Relaxed structures from a DFT study of N on O's site in HfO2 (P21/c)

They can include metastable forms and reference structures, such as a clean host or a free molecule. Learned potentials proposed many of the starting structures, and made any amorphous part.

A periodic cell (Hf24NO47, charge +2, net moment 1 μB), relaxed in DD-RSH-CAM:
72
Lattice="5.9776 -5.1817 -5.2301 5.9776 5.1817 -5.2301 3.3847 0 10.4407" pbc="T T T"
O 8.471 0.846 -7.053
Hf 10.138 -0.244 -6.724
Hf 7.307 2.36 -6.346
O 8.958 -1.815 -5.91
O 10.816 1.282 -5.357
O 6.253 -1.289 -5.137
O 11.316 -1.237 -5.127
O 6.162 3.869 -5.148
O 8.027 1.739 -4.457
Hf 9.731 2.805 -4.161
Hf 9.86 -2.327 -4.073
Hf 6.889 0.216 -3.723
Hf 12.007 0.244 -3.742
O 7.996 -3.42 -3.473
O 8.638 -0.81 -3.44
O 10.461 1.353 -2.754
O 5.353 -3.907 -2.697
O 5.306 1.338 -2.733
O 5.753 -1.304 -2.531
O 10.914 -1.317 -2.52
O 5.779 3.86 -2.505
N 7.955 -3.837 -2.161
O 7.641 0.929 -1.865
O 12.806 0.948 -1.915
O 2.464 0.896 -1.769
Hf 9.332 -0.178 -1.553
Hf 14.438 -0.228 -1.587
Hf 4.182 -0.178 -1.535
Hf 6.343 -2.716 -1.103
Hf 6.457 2.373 -1.1
O 3.023 -1.704 -0.802
O 8.1 -1.64 -0.818
O 8.117 3.587 -0.807
O 10.031 1.279 -0.151
O 4.865 1.287 -0.115
O 10.445 -1.26 0.073
O 5.326 -1.239 0.093
O 7.244 -3.579 0.588
O 12.386 1.643 0.737
O 7.226 1.697 0.727
Hf 8.876 -2.379 0.99
Hf 8.91 2.814 1.051
Hf 0.753 0.017 1.478
Hf 6.046 0.223 1.489
Hf 11.136 0.21 1.475
O 7.689 -0.942 1.813
O 2.555 -0.849 1.822
O 7.7 4.264 1.83
O 12.806 -0.953 1.869
O 9.545 -3.836 2.43
O 9.58 1.33 2.444
O 4.541 1.343 2.475
O 4.921 -1.326 2.704
O 10.017 -1.32 2.655
O 10.022 3.852 2.701
O 6.8 0.901 3.364
Hf 3.46 -0.24 3.669
Hf 8.457 -0.203 3.664
Hf 10.619 -2.722 3.974
Hf 5.619 -2.811 4.118
Hf 5.593 2.377 4.115
O 7.319 -1.705 4.45
O 7.254 3.509 4.443
O 9.331 -3.94 5.11
O 4.03 1.242 5.063
O 9.124 1.237 5.078
O 4.513 -1.273 5.323
O 6.312 1.679 5.992
Hf 8.055 -2.362 6.304
Hf 7.984 2.743 6.285
Hf 5.133 0.192 6.735
O 6.837 -0.893 7.043

A periodic cell (Hf24NO47, charge +1), relaxed in DD-RSH-CAM:
72
Lattice="5.9776 -5.1817 -5.2301 5.9776 5.1817 -5.2301 3.3847 0 10.4407" pbc="T T T"
O 8.459 0.84 -7.052
Hf 10.139 -0.239 -6.719
Hf 7.305 2.369 -6.334
O 8.954 -1.808 -5.904
O 10.862 1.265 -5.38
O 6.247 -1.284 -5.135
O 11.305 -1.247 -5.107
O 6.176 3.867 -5.131
O 8.056 1.707 -4.482
Hf 9.76 2.798 -4.181
Hf 9.821 -2.341 -4.048
Hf 6.89 0.227 -3.721
Hf 12.014 0.237 -3.743
O 8.009 -3.446 -3.583
O 8.625 -0.812 -3.42
O 10.472 1.352 -2.765
O 5.266 -3.88 -2.734
O 5.309 1.342 -2.732
O 5.769 -1.307 -2.532
O 10.901 -1.319 -2.505
O 5.765 3.868 -2.479
N 7.866 -3.966 -2.186
O 7.647 0.958 -1.877
O 12.805 0.951 -1.907
O 2.472 0.892 -1.765
Hf 14.443 -0.225 -1.564
Hf 4.197 -0.193 -1.531
Hf 9.327 -0.17 -1.545
Hf 6.418 -2.76 -1.158
Hf 6.446 2.381 -1.09
O 3.036 -1.722 -0.828
O 8.092 -1.582 -0.777
O 8.105 3.59 -0.791
O 10.022 1.288 -0.157
O 4.863 1.282 -0.113
O 10.453 -1.253 0.086
O 5.332 -1.24 0.091
O 7.265 -3.589 0.585
O 7.228 1.687 0.73
O 12.363 1.659 0.735
Hf 8.882 -2.373 0.994
Hf 8.906 2.822 1.052
Hf 0.795 0.089 1.531
Hf 6.043 0.209 1.49
Hf 11.139 0.217 1.481
O 2.585 -0.916 1.78
O 7.689 -0.949 1.834
O 7.7 4.262 1.841
O 12.797 -0.951 1.87
O 9.554 -3.837 2.434
O 9.579 1.335 2.447
O 4.551 1.341 2.474
O 4.922 -1.316 2.706
O 10.018 -1.326 2.666
O 10.022 3.859 2.706
O 6.811 0.911 3.366
Hf 3.394 -0.209 3.627
Hf 8.459 -0.203 3.671
Hf 10.622 -2.733 3.99
Hf 5.607 -2.791 4.11
Hf 5.596 2.371 4.12
O 7.309 -1.696 4.447
O 7.254 3.52 4.453
O 9.307 -3.934 5.097
O 9.125 1.238 5.086
O 4.044 1.253 5.068
O 4.502 -1.27 5.331
O 6.329 1.681 5.995
Hf 8.045 -2.362 6.304
Hf 8.003 2.769 6.294
Hf 5.136 0.199 6.727
O 6.844 -0.886 7.041

A periodic cell (Hf24NO47, net moment 1 μB), relaxed in DD-RSH-CAM:
72
Lattice="5.9776 -5.1817 -5.2301 5.9776 5.1817 -5.2301 3.3847 0 10.4407" pbc="T T T"
O 8.479 0.862 -7.056
Hf 10.197 -0.213 -6.769
Hf 7.305 -2.8 -6.314
Hf 7.311 2.368 -6.323
O 9.022 -1.72 -6.024
O 10.853 1.254 -5.357
O 6.216 -1.268 -5.109
O 11.329 -1.257 -5.122
O 6.213 3.901 -5.126
O 8.057 -3.471 -4.419
O 8.051 1.702 -4.447
Hf 9.763 2.789 -4.152
Hf 9.771 -2.378 -4.149
Hf 6.877 0.208 -3.707
Hf 11.994 0.208 -3.713
O 8.588 -0.881 -3.416
O 5.289 -3.85 -2.74
O 5.318 1.339 -2.735
O 10.425 1.316 -2.74
O 5.772 -1.321 -2.5
O 10.894 -1.345 -2.509
O 5.794 3.859 -2.501
N 7.651 -4.296 -1.799
O 2.5 0.875 -1.816
O 7.624 0.878 -1.828
O 12.735 0.852 -1.828
Hf 4.207 -0.204 -1.53
Hf 9.33 -0.221 -1.539
Hf 14.451 -0.225 -1.547
Hf 6.399 -2.762 -1.077
Hf 6.45 2.381 -1.098
O 3.049 -1.729 -0.812
O 8.146 -1.723 -0.81
O 8.161 3.48 -0.807
O 9.996 1.249 -0.133
O 4.887 1.268 -0.128
O 10.456 -1.269 0.102
O 5.326 -1.235 0.115
O 7.15 -3.433 0.822
O 7.192 1.717 0.779
O 12.304 1.7 0.778
Hf 8.89 -2.393 1.07
Hf 8.906 2.799 1.073
Hf 0.911 0.202 1.507
Hf 6.022 0.214 1.514
Hf 11.124 0.201 1.509
O 2.63 -0.905 1.801
O 7.738 -0.867 1.796
O 12.835 -0.891 1.801
O 7.729 4.301 1.803
O 9.561 -3.855 2.48
O 4.451 1.318 2.489
O 9.564 1.327 2.478
O 4.959 -1.365 2.708
O 10.029 -1.343 2.717
O 10.034 3.842 2.711
O 6.756 0.868 3.397
Hf 3.422 -0.257 3.696
Hf 8.468 -0.221 3.686
Hf 5.596 -2.829 4.127
Hf 5.583 2.371 4.135
O 7.301 -1.73 4.414
O 7.292 3.459 4.417
O 9.138 -3.933 5.089
O 4.042 1.239 5.11
O 9.132 1.244 5.091
O 4.505 -1.282 5.338
O 6.334 1.707 6.01
Hf 8.033 -2.386 6.302
Hf 8.038 2.798 6.294
Hf 5.15 0.209 6.742
O 6.86 -0.878 7.03

A periodic cell (Hf24NO47, charge -1), relaxed in DD-RSH-CAM:
72
Lattice="5.9776 -5.1817 -5.2301 5.9776 5.1817 -5.2301 3.3847 0 10.4407" pbc="T T T"
O 8.472 0.865 -7.047
Hf 10.206 -0.204 -6.768
Hf 7.314 -2.811 -6.324
Hf 7.307 2.38 -6.311
O 9.022 -1.706 -6.034
O 10.851 1.253 -5.346
O 6.215 -1.259 -5.12
O 11.329 -1.259 -5.116
O 6.201 3.909 -5.12
O 8.072 -3.474 -4.483
O 8.053 1.705 -4.441
Hf 9.764 -2.38 -4.155
Hf 9.778 2.801 -4.155
Hf 6.877 0.205 -3.707
Hf 11.996 0.219 -3.712
O 8.585 -0.889 -3.413
O 5.231 -3.85 -2.757
O 5.316 1.32 -2.744
O 10.423 1.327 -2.739
O 5.78 -1.339 -2.513
O 10.892 -1.334 -2.504
O 5.757 3.821 -2.504
N 7.6 -4.308 -1.814
O 2.513 0.876 -1.834
O 7.617 0.871 -1.832
O 12.724 0.864 -1.818
Hf 4.224 -0.222 -1.534
Hf 9.329 -0.219 -1.533
Hf 14.448 -0.212 -1.531
Hf 6.465 -2.838 -1.106
Hf 6.448 2.375 -1.096
O 3.044 -1.727 -0.815
O 8.151 -1.679 -0.772
O 8.175 3.42 -0.808
O 9.99 1.25 -0.13
O 4.882 1.269 -0.137
O 10.471 -1.257 0.105
O 5.317 -1.224 0.117
O 7.156 -3.419 0.846
O 7.18 1.714 0.792
O 12.287 1.72 0.778
Hf 8.892 -2.373 1.074
Hf 8.897 2.802 1.072
Hf 6.005 0.204 1.521
Hf 11.127 0.213 1.512
Hf 0.931 0.239 1.578
O 2.619 -0.902 1.792
O 7.734 -0.859 1.812
O 12.827 -0.883 1.795
O 7.73 4.313 1.802
O 9.563 -3.853 2.481
O 4.47 1.336 2.477
O 9.561 1.335 2.483
O 4.94 -1.35 2.708
O 10.028 -1.336 2.713
O 10.027 3.85 2.722
O 6.76 0.875 3.406
Hf 3.303 -0.192 3.681
Hf 8.466 -0.216 3.686
Hf 5.57 -2.797 4.125
Hf 5.577 2.369 4.131
O 7.289 -1.718 4.41
O 7.287 3.465 4.414
O 9.127 -3.911 5.083
O 9.13 1.249 5.093
O 4.03 1.264 5.111
O 4.488 -1.27 5.353
O 6.331 1.709 6.007
Hf 8.03 -2.384 6.293
Hf 8.041 2.807 6.296
Hf 5.147 0.21 6.733
O 6.857 -0.879 7.025

A periodic cell (Hf24NO47, charge +3), relaxed in DD-RSH-CAM:
72
Lattice="5.9776 -5.1817 -5.2301 5.9776 5.1817 -5.2301 3.3847 0 10.4407" pbc="T T T"
O 8.439 0.835 -7.03
Hf 10.103 -0.276 -6.72
Hf 7.304 2.376 -6.33
O 8.962 -1.844 -5.908
O 10.744 1.26 -5.317
O 6.264 -1.269 -5.143
O 11.327 -1.248 -5.147
O 6.161 3.912 -5.135
O 7.971 1.815 -4.369
Hf 9.86 -2.338 -4.066
Hf 9.695 2.84 -4.13
Hf 6.893 0.198 -3.717
Hf 12.009 0.219 -3.74
O 8.703 -0.722 -3.508
O 7.978 -3.316 -3.382
O 5.328 -3.921 -2.664
O 5.325 1.34 -2.723
O 10.439 1.346 -2.723
O 5.74 -1.326 -2.532
O 10.949 -1.318 -2.539
O 5.777 3.867 -2.511
N 8.046 -3.543 -1.98
O 12.786 0.933 -1.905
O 7.594 0.764 -1.752
O 2.453 0.888 -1.762
Hf 14.435 -0.225 -1.576
Hf 9.407 -0.119 -1.63
Hf 4.185 -0.159 -1.536
O 8.263 -2.252 -1.29
Hf 6.182 -2.774 -1.098
Hf 6.463 2.375 -1.096
O 3.033 -1.703 -0.778
O 8.142 3.566 -0.838
O 10.043 1.288 -0.156
O 4.861 1.286 -0.103
O 10.307 -1.254 0.022
O 5.332 -1.244 0.085
O 7.179 -3.529 0.609
O 12.382 1.657 0.749
O 7.205 1.743 0.751
Hf 8.891 -2.479 1.018
Hf 8.913 2.816 1.049
Hf 0.753 0.064 1.504
Hf 6.054 0.226 1.475
Hf 11.116 0.211 1.47
O 7.73 -0.929 1.67
O 7.73 4.302 1.807
O 12.784 -0.954 1.864
O 2.558 -0.74 1.863
O 9.533 -3.837 2.442
O 9.575 1.328 2.438
O 4.557 1.343 2.492
O 10.014 -1.338 2.635
O 4.911 -1.322 2.702
O 10.024 3.85 2.708
O 6.802 0.873 3.359
Hf 8.48 -0.185 3.641
Hf 3.482 -0.207 3.7
Hf 10.62 -2.712 3.98
Hf 5.631 -2.793 4.126
Hf 5.607 2.369 4.115
O 7.346 -1.709 4.415
O 7.254 3.506 4.438
O 9.334 -3.909 5.131
O 4.057 1.226 5.111
O 9.126 1.243 5.071
O 4.524 -1.267 5.318
O 6.314 1.695 5.999
Hf 8.056 -2.354 6.284
Hf 8 2.753 6.292
Hf 5.155 0.182 6.746
O 6.851 -0.882 7.036
